Computed properties of CdSn2I3Br3 (Cm)

CdSn2I3Br3 was modelled from CdSn2I6 (C2/m) by replacing 50% of the I by Br in an ordered pattern.

How was it computed?
rVV10: plane-wave DFT (our DFT code), gave the structure
HSE06: hybrid DFT (our DFT code), at the rVV10 geometry
r2SCAN+rVV10: meta-GGA DFT (our DFT code), relaxed for itself

Computing times, on virtual CPUs of a shared AMD EPYC server
Method | k-points | One run
rVV10 (our DFT code) | 6×6×3 | 1.7 min on 1 CPU
r2SCAN+rVV10 (our DFT code) | 6×6×3 | 44 s on 2 CPUs
DSH (VASP) | 3×3×1 | not given
HSE06 (our DFT code) | 4×4×2 | 1.8 min on 2 CPUs
One run is the wall time to compute the 9-atom cell from scratch, at fixed geometry with those k-points, plus any analysis of its bands, orbitals and charges, which differs between methods. One run of DSH (VASP) leaves out the run for its permittivity. Semilocal runs correct the energies, forces and stresses of HSE06 (our DFT code) for a coarse k-mesh, and a single run's time leaves them out.

Spin-orbit coupling is left out of the properties listed below, though the crystal holds I. The formation energy's elemental references include the Br2 molecule and the I2 molecule. The HSE06 k-mesh is coarse, which can put its gap about 0.05 eV off. The geometry comes from the rVV10 functional, which tends to make lattice constants too large, by up to about 3%.

What does the calculation predict?
Method | Band gap (eV) | Formation energy (eV/atom) | Volume per atom (Å³) | Bulk modulus (GPa)
rVV10 | 1.50 | −0.976 | 36.32 | 18
HSE06 | 2.46 | n/a | n/a | n/a
r2SCAN+rVV10 | 2.00 | −0.950 | 35.77 | n/a

In rVV10 the gap is indirect; the valence edge is mainly I p, Br p and Sn s; the conduction edge is mainly Cd s and I p. The hybrid DSH in the program VASP disagrees on the band gap, giving 3.12 eV. SCAN+rVV10 in the program VASP has no result, as its relaxation didn't settle in 14 steps.

What is known of its stability?
At 0 K, rVV10 finds no imaginary vibration at the zone centre, though r2SCAN+rVV10 finds a vibration that is very soft or unstable.

Where are the atoms?
The crystal is monoclinic, Cm (No. 8), with a = 15.170 Å, b = 4.372 Å, c = 10.042 Å, β = 101.0°. Its sites are Cd 2a (0.9962, 0, 0.0029); Sn 2a (0.6727, 0, 0.3261), 2a (0.3341, 0, 0.6634); I 2a (0.9937, 0, 0.7040), 2a (0.0165, 0, 0.3075), 2a (0.3520, 0, 0.9834); Br 2a (0.6939, 0, 0.6377), 2a (0.3137, 0, 0.3531), 2a (0.6272, 0, 0.0218).